AgFe5O8 (Pmna)

The starting structure is that of LiGa5O8 (Pmna), with Ga replaced by Fe, and Li replaced by Ag.

VASP relaxed the atoms and the lattice in PBE+U, with PBE PAW potentials (O, Fe_pv, Ag), a 520 eV cutoff, Gaussian smearing of 0.05 eV, U = 5.3 eV on Fe d and 4×4×3 k-points along the computed cell's own vectors. r2SCAN was run once at that geometry, with no U, from the same starting spins. The spins are collinear and spin–orbit coupling is left out, so no moment has an orbital part. An atom's moment is the part within a sphere round it, so the atoms' moments needn't add up to the cell's. In a test, such moments on V to Ni lay typically 0.2 to 0.4 μB from measured ordered moments. In a test, a search of spin orders like the one below ended with antiparallel spins for three in four known antiferromagnets, and with parallel ones for seven in eight ferromagnets.

Computing times, on virtual CPUs of a shared server
Method | k-points | Work | Runs | Total CPU time
PBE+U (VASP) | 4×4×3 | 1 cell of 28 atoms, relaxed | 8 | 9 h
r2SCAN (VASP) | 4×4×3 | 1 cell of 28 atoms, fixed geometry | 1 | 2 h
A total includes any relaxation, mostly from another method's geometry, and further runs for band edges, spin states, other properties or references, whose cells and meshes can differ.

The PBE+U formation energy is against the pure elements, each relaxed by the same method but with no U on Fe. It includes the fitted corrections of Wang et al. (2021) that the Materials Project uses: −0.687 eV for each O and −2.256 eV for each Fe. In a test on known compounds, such values lay typically 0.05 eV per atom from measured enthalpies, and over 0.18 in one case of ten. It doesn't show whether the crystal is stable against other compounds.

The crystal is orthorhombic (Pmna). Its 28-atom cell in POSCAR format:
AgFe5O8
1.0
6.0922 0 0
0 6.1245 0
0 0 8.597
O Fe Ag
16 10 2
Direct
0 0.9883 0.7387
0.7506 0.2167 0.0151
0.5 0.477 0.2834
0.2506 0.7833 0.5151
0.5 0.523 0.7166
0.7494 0.2167 0.4849
0 0.0117 0.2613
0.2494 0.7833 0.9849
0.2506 0.2167 0.4849
0.5 0.9883 0.7613
0.7506 0.7833 0.9849
0 0.477 0.2166
0.2494 0.2167 0.0151
0 0.523 0.7834
0.7494 0.7833 0.5151
0.5 0.0117 0.2387
0 0.7595 0.1162
0 0 0.5
0.75 0.2555 0.25
0.25 0.7445 0.75
0 0.2405 0.8838
0.5 0.7595 0.3838
0.75 0.7445 0.75
0.25 0.2555 0.25
0.5 0 0
0.5 0.2405 0.6162
0.5 0.5 0
0 0.5 0.5

Spin moments in μB, in the same order of atoms:
PBE+U: 0.13 0.04 0.06 0.04 0.06 0.04 0.13 0.04 0.04 0.13 0.04 0.06 0.04 0.06 0.04 0.13 −4.14 4.24 4.24 4.24 −4.14 −4.14 4.24 4.24 4.24 −4.14 −0.03 −0.03
r2SCAN: 0.15 0.05 0.08 0.05 0.08 0.05 0.15 0.05 0.05 0.15 0.05 0.08 0.05 0.08 0.05 0.15 −3.87 4.02 4.02 4.02 −3.87 −3.87 4.02 4.02 4.02 −3.87 −0.01 −0.01

Property | Method and value
Net spin moment of the 28-atom cell | PBE+U gives 10.00 μB, r2SCAN gives 9.99 μB
Formation energy | PBE+U gives −1.478 eV/atom
Volume | PBE+U gives 11.46 Å³ per atom

In PBE+U the state given has antiparallel spins that don't cancel, and a gap at the computed k-points. Its spins started with sizes of 5 μB on Fe. The crystal was first relaxed from a start with parallel spins, and two other patterns of signs were then tried at that geometry. The lower lay 182 meV per atom of Fe below the first state, so it was relaxed in its turn and is the one given. The first had parallel spins, with a net moment of 50.00 μB for this cell. An order that wasn't tried may lie lower. The relaxation kept the symmetry of the atoms and their starting spins. Any distortions of under 0.02 Å were then averaged out.